Nb6Cr2Sn (Imm2)

This crystal was derived from Nb8Sn (I4/mmm) by replacing 25% of the Nb by Cr in an ordered pattern.

Method
VASP relaxed the cell in r2SCAN, with PBE PAW potentials (Cr, Nb_sv, Sn_d), a 450 eV cutoff, Gaussian smearing of 0.1 eV. A copy was also relaxed with PBEsol (Quantum ESPRESSO) and the machine-learned potential PET-OMat-S.

Computing times, on virtual CPUs of a shared AMD EPYC server
Method | k-points | One run
r2SCAN (VASP) | 9×9×9 | not given
r2SCAN (GPAW) | 9×9×9 | 15 min on 8 CPUs
PBEsol (Quantum ESPRESSO) | 9×9×9 | not given
PET-OMat-S | n/a | under 1 s on 1 CPU
One run is the wall time to compute the 9-atom cell from scratch, at fixed geometry with those k-points, plus any analysis of its bands, orbitals and charges, which differs between methods.

The properties listed below are for a state with no moment on Cr. The density of states is a broadened average over interpolated bands, and can be 20% or more from the value at the Fermi level itself. A review of the runs doubts the formation energy from r2SCAN (VASP), as the reference from which the result counts may be unsound.

Properties
Method | Formation energy (eV/atom) | Volume per atom (Å³) | Bulk modulus (GPa) | Density of states within 0.4 eV of E_F (states/eV per atom)
r2SCAN | 0.094 | 16.88 | n/a | 1.00
PBEsol | 0.025 | 16.47 | n/a | 1.04
PET-OMat-S | 0.034 | 17.25 | 158 | n/a

It has no band gap in r2SCAN, and the states at the Fermi level are mainly Nb d and Cr d.

Stability
At 0 K, PET-OMat-S finds no imaginary vibration in a supercell of 36 atoms. In r2SCAN it is unstable against its elements.

Structure
Orthorhombic, Imm2 (No. 44), with a = 3.246 Å, b = 9.589 Å, c = 9.762 Å
Nb 4d (0, 0.323, 0.677), 4d (0, 0.329, 0.998), 2a (0, 0, 0.677), 2a (0, 0, 0.344)
Cr 4d (0, 0.328, 0.322)
Sn 2a (0, 0, 0.985)